Triclinic SiGeC2O8 from first principles

This crystal was derived from SiO2 (P1) by replacing 50% of the Si by C in an ordered pattern, then replacing 50% of the Si by Ge in an ordered pattern.

Method
Structure relaxed by PBEsol in the program Quantum ESPRESSO. Also run on that structure: the hybrid HSE06@PBE (GPAW). Relaxed separately: the machine-learned potential MACE-MPA-0.

Computing times, on virtual CPUs of a shared server
Method | k-points | One run
PBEsol (Quantum ESPRESSO) | 7×5×5 | 3.2 min on 4 CPUs
r2SCAN (VASP) | 7×5×5 | not given
HSE06@PBE (GPAW) | 4×3×3 | not given
MACE-MPA-0 | n/a | under 1 s on 1 CPU
One run is the wall time to compute the 12-atom cell from scratch, at fixed geometry with those k-points, plus any analysis of its bands, orbitals and charges, which differs between methods.

The formation energy's elemental references include diamond-cubic C.

Structure
The crystal is triclinic (P1). Its primitive cell in fractional coordinates:
a, b, c = 4.452, 6.342, 6.146 Å; α, β, γ = 105.75°, 104.05°, 108.86°
O 0.9587 0.3141 0.3833
O 0.499 0.6283 0.9268
O 0.951 0.9563 0.9442
O 0.4237 0.7876 0.6513
O 0.3973 0.4366 0.1727
O 0.6743 0.3264 0.9214
O 0.7811 0.5954 0.6627
O 0.93 0.6812 0.2654
C 0.6285 0.5165 0.0686
C 0.6683 0.7422 0.7941
Ge 0.9676 0.2409 0.0869
Si 0.0197 0.5968 0.4995

Properties
Band gap (eV): PBEsol gives 4.75, HSE06@PBE gives 6.80
Formation energy (eV/atom): PBEsol gives −1.599, MACE-MPA-0 gives −1.632
Volume per atom (Å³): PBEsol gives 12.27, MACE-MPA-0 gives 12.94
Bulk modulus (GPa): MACE-MPA-0 gives 58
Harmonic-mean electron mass (m_e): PBEsol gives 0.900

In PBEsol the gap is indirect; the valence edge is mainly O p; the conduction edge is mainly Ge s and O p. Local-orbital PBE in the program GPAW disagrees on the harmonic-mean electron mass, giving 1.579 m_e.

Stability
At 0 K, MACE-MPA-0 finds no imaginary vibration in a supercell of 24 atoms.